Relaxed structures: Hf2AgZn2

One point defect at a time was put into Hf2AgZn2: Ag vacancy; Hf vacancy; N interstitial. The perfect cell has 30 atoms. Its lattice was held, and the atoms relaxed.

Hf2AgZn2 (P4/mbm), relaxed in PBEsol:
{"group": "P4/mbm", "cell": {"a": 6.651, "c": 3.93}, "sites": [["Ag", "2b", 0, 0, 0.5], ["Hf", "4g", 0.1685, 0.6685, 0], ["Zn", "4h", 0.1309, 0.3691, 0.5]]}

A neutral Ag vacancy in Hf2AgZn2 (P4/mbm), 30-atom cell, relaxed in r2SCAN:
{"group": "P4/m", "cell": {"a": 6.7, "c": 11.862}, "sites": [["Ag", "1c", 0.5, 0.5, 0], ["Ag", "2g", 0, 0, 0.324], ["Ag", "2h", 0.5, 0.5, 0.3296], ["Hf", "4k", 0.168, 0.668, 0.5], ["Hf", "8l", 0.1706, 0.6644, 0.1676], ["Zn", "4j", 0.1253, 0.3587, 0], ["Zn", "8l", 0.1299, 0.3679, 0.3343]]}

A neutral Ag vacancy in Hf2AgZn2 (P4/mbm), 30-atom cell, relaxed in PBEsol:
{"group": "P4/m", "cell": {"a": 6.651, "c": 11.79}, "sites": [["Ag", "1c", 0.5, 0.5, 0], ["Ag", "2g", 0, 0, 0.3251], ["Ag", "2h", 0.5, 0.5, 0.3318], ["Hf", "4k", 0.168, 0.6681, 0.5], ["Hf", "8l", 0.1707, 0.6641, 0.1679], ["Zn", "4j", 0.1252, 0.3576, 0], ["Zn", "8l", 0.1302, 0.3678, 0.3344]]}

A neutral Hf vacancy in Hf2AgZn2 (P4/mbm), 30-atom cell, relaxed in r2SCAN:
{"group": "Amm2", "cell": {"a": 11.862, "b": 9.475, "c": 9.475}, "sites": [["Ag", "4e", 0.5, 0.2486, 0.25], ["Ag", "8f", 0.1779, 0.2462, 0.2523], ["Hf", "2a", 0, 0, 0.3292], ["Hf", "4c", 0.3324, 0, 0.6688], ["Hf", "4c", 0.3339, 0, 0.3315], ["Hf", "4d", 0, 0.1662, 0.0143], ["Hf", "8f", 0.3304, 0.1672, 0.9974], ["Zn", "2b", 0.5, 0, 0.1282], ["Zn", "2b", 0.5, 0, 0.8684], ["Zn", "4c", 0.1414, 0, 0.8478], ["Zn", "4c", 0.167, 0, 0.1266], ["Zn", "4e", 0.5, 0.1319, 0.5009], ["Zn", "8f", 0.1609, 0.1276, 0.5068]]}

A neutral Hf vacancy in Hf2AgZn2 (P4/mbm), 30-atom cell, relaxed in PBEsol:
{"group": "Amm2", "cell": {"a": 11.79, "b": 9.406, "c": 9.406}, "sites": [["Ag", "4e", 0.5, 0.2487, 0.2501], ["Ag", "8f", 0.1775, 0.2448, 0.2536], ["Hf", "2a", 0, 0, 0.328], ["Hf", "4c", 0.3327, 0, 0.6698], ["Hf", "4c", 0.3331, 0, 0.3321], ["Hf", "4d", 0, 0.1665, 0.0146], ["Hf", "8f", 0.3301, 0.1673, 0.9966], ["Zn", "2b", 0.5, 0, 0.1289], ["Zn", "2b", 0.5, 0, 0.8688], ["Zn", "4c", 0.1362, 0, 0.8419], ["Zn", "4c", 0.1674, 0, 0.125], ["Zn", "4e", 0.5, 0.1321, 0.501], ["Zn", "8f", 0.1608, 0.1275, 0.509]]}

A neutral N interstitial in Hf2AgZn2 (P4/mbm), 30-atom cell, relaxed in r2SCAN:
{"group": "P4/m", "cell": {"a": 6.7, "c": 11.862}, "sites": [["Ag", "1b", 0, 0, 0.5], ["Ag", "1d", 0.5, 0.5, 0.5], ["Ag", "2g", 0, 0, 0.1987], ["Ag", "2h", 0.5, 0.5, 0.1698], ["Hf", "4j", 0.1481, 0.3006, 0], ["Hf", "8l", 0.1696, 0.3321, 0.3355], ["N", "1a", 0, 0, 0], ["Zn", "4k", 0.1302, 0.6307, 0.5], ["Zn", "8l", 0.1348, 0.6236, 0.1682]]}

A neutral N interstitial in Hf2AgZn2 (P4/mbm), 30-atom cell, relaxed in PBEsol:
{"group": "P4/m", "cell": {"a": 6.651, "c": 11.79}, "sites": [["Ag", "1b", 0, 0, 0.5], ["Ag", "1d", 0.5, 0.5, 0.5], ["Ag", "2g", 0, 0, 0.1969], ["Ag", "2h", 0.5, 0.5, 0.1586], ["Hf", "4j", 0.1497, 0.3018, 0], ["Hf", "8l", 0.1701, 0.3325, 0.3352], ["N", "1a", 0, 0, 0], ["Zn", "4k", 0.1303, 0.6311, 0.5], ["Zn", "8l", 0.1343, 0.6244, 0.1684]]}
